Nb2Co3Al (P63/mmc)

The starting structure is a calculated one from the Alexandria database (agm005686308).

We optimised the atoms and lattice with plane-wave r2SCAN in our DFT code, keeping the symmetry. We then ran the hybrid HSE06 (our DFT code) on the result. For comparison we relaxed it with PBEsol (our DFT code) and the machine-learned potential MACE-MPA-0.

Computing times, on virtual CPUs of a shared AMD EPYC server
Method | k-points | One run
r2SCAN (our DFT code) | 7×7×4 | 58 s on 1 CPU
r2SCAN (VASP) | 7×7×4 | not given
PBEsol (our DFT code) | 7×7×4 | 29 s on 1 CPU
r2SCAN (our DFT code, second run) | 7×7×4 | 34 s on 1 CPU
HSE06 (our DFT code) | 7×7×4 | 73 s on 6 CPUs
HSEsol (our DFT code) | 7×7×4 | 72 s on 6 CPUs
MACE-MPA-0 | n/a | under 1 s on 1 CPU
One run is the wall time to compute the 12-atom cell from scratch, at fixed geometry with those k-points, plus any analysis of its bands, orbitals and charges, which differs between methods.

The properties listed below are for a state with no moment on Co. HSE06 tends to make a metal's bands too wide and its moments too large, so a GGA is often nearer to measurement. The density of states is a broadened average over interpolated bands, and can be 20% or more from the value at the Fermi level itself.

Property | Method and value
Formation energy (eV/atom) | r2SCAN gives −0.199, PBEsol gives −0.328, MACE-MPA-0 gives −0.326
Volume per atom (Å³) | r2SCAN gives 13.01, PBEsol gives 12.84, MACE-MPA-0 gives 13.20
Bulk modulus (GPa) | PBEsol gives 225, MACE-MPA-0 gives 199
Density of states within 0.4 eV of E_F (states/eV per atom) | r2SCAN gives 1.19, HSE06 gives 0.84, PBEsol gives 1.27
Shear modulus (GPa) | PBEsol gives 90, MACE-MPA-0 gives 72
Debye temperature from elasticity (K) | PBEsol gives 466, MACE-MPA-0 gives 419
Highest phonon at Γ (cm⁻¹) | PBEsol gives 455, MACE-MPA-0 gives 419

It has no band gap in r2SCAN, and the states at the Fermi level are mainly Co d and Nb d. It has none in HSE06 or HSEsol either.

At 0 K, PBEsol finds no imaginary vibration at the zone centre.

The crystal is hexagonal, P63/mmc (No. 194), with a = 4.879 Å, c = 7.576 Å. Its sites are Al 2a (0, 0, 0); Co 6h (0.3451, 0.1725, 1/4); Nb 4f (1/3, 2/3, 0.061).